Relaxed structures: RuRh8

Biaxial strain was applied to RuRh8 in the (001) plane. Positive strain is tensile. The atoms and the rest of the lattice relaxed, so that the only stress is the imposed one.

RuRh8 (I4/mmm), -2% biaxial strain in the (001) plane, relaxed in r2SCAN (VASP):
{"group": "I4/mmm", "cell": {"a": 7.908, "c": 3.867}, "sites": [["Rh", "8h", 0.1645, 0.1645, 0.5], ["Rh", "8i", 0, 0.3312, 0], ["Ru", "2a", 0, 0, 0]]}

RuRh8 (I4/mmm), -2% biaxial strain in the (001) plane, relaxed in PBEsol (VASP):
{"group": "I4/mmm", "cell": {"a": 7.855, "c": 3.842}, "sites": [["Rh", "8h", 0.1647, 0.1647, 0.5], ["Rh", "8i", 0, 0.3314, 0], ["Ru", "2a", 0, 0, 0]]}

RuRh8 (I4/mmm), -1% biaxial strain in the (001) plane, relaxed in r2SCAN (VASP):
{"group": "I4/mmm", "cell": {"a": 7.988, "c": 3.833}, "sites": [["Rh", "8h", 0.1642, 0.1642, 0.5], ["Rh", "8i", 0, 0.3313, 0], ["Ru", "2a", 0, 0, 0]]}

RuRh8 (I4/mmm), -1% biaxial strain in the (001) plane, relaxed in PBEsol (VASP):
{"group": "I4/mmm", "cell": {"a": 7.935, "c": 3.807}, "sites": [["Rh", "8h", 0.1645, 0.1645, 0.5], ["Rh", "8i", 0, 0.3314, 0], ["Ru", "2a", 0, 0, 0]]}

RuRh8 (I4/mmm), +1% biaxial strain in the (001) plane, relaxed in r2SCAN (VASP):
{"group": "I4/mmm", "cell": {"a": 8.15, "c": 3.767}, "sites": [["Rh", "8h", 0.1636, 0.1636, 0.5], ["Rh", "8i", 0, 0.3314, 0], ["Ru", "2a", 0, 0, 0]]}

RuRh8 (I4/mmm), +1% biaxial strain in the (001) plane, relaxed in PBEsol (VASP):
{"group": "I4/mmm", "cell": {"a": 8.096, "c": 3.742}, "sites": [["Rh", "8h", 0.1639, 0.1639, 0.5], ["Rh", "8i", 0, 0.3315, 0], ["Ru", "2a", 0, 0, 0]]}

RuRh8 (I4/mmm), +2% biaxial strain in the (001) plane, relaxed in r2SCAN (VASP):
{"group": "I4/mmm", "cell": {"a": 8.231, "c": 3.734}, "sites": [["Rh", "8h", 0.1632, 0.1632, 0.5], ["Rh", "8i", 0, 0.3315, 0], ["Ru", "2a", 0, 0, 0]]}

RuRh8 (I4/mmm), +2% biaxial strain in the (001) plane, relaxed in PBEsol (VASP):
{"group": "I4/mmm", "cell": {"a": 8.176, "c": 3.711}, "sites": [["Rh", "8h", 0.1636, 0.1636, 0.5], ["Rh", "8i", 0, 0.3316, 0], ["Ru", "2a", 0, 0, 0]]}

RuRh8 (I4/mmm), +2% biaxial strain in the (001) plane, other dimensions held, relaxed in r2SCAN (VASP):
{"group": "I4/mmm", "cell": {"a": 8.231, "c": 3.799}, "sites": [["Rh", "8h", 0.1632, 0.1632, 0.5], ["Rh", "8i", 0, 0.3312, 0], ["Ru", "2a", 0, 0, 0]]}

RuRh8 (I4/mmm), +2% biaxial strain in the (001) plane, other dimensions held, relaxed in PBEsol (VASP):
{"group": "I4/mmm", "cell": {"a": 8.176, "c": 3.774}, "sites": [["Rh", "8h", 0.1635, 0.1635, 0.5], ["Rh", "8i", 0, 0.3313, 0], ["Ru", "2a", 0, 0, 0]]}
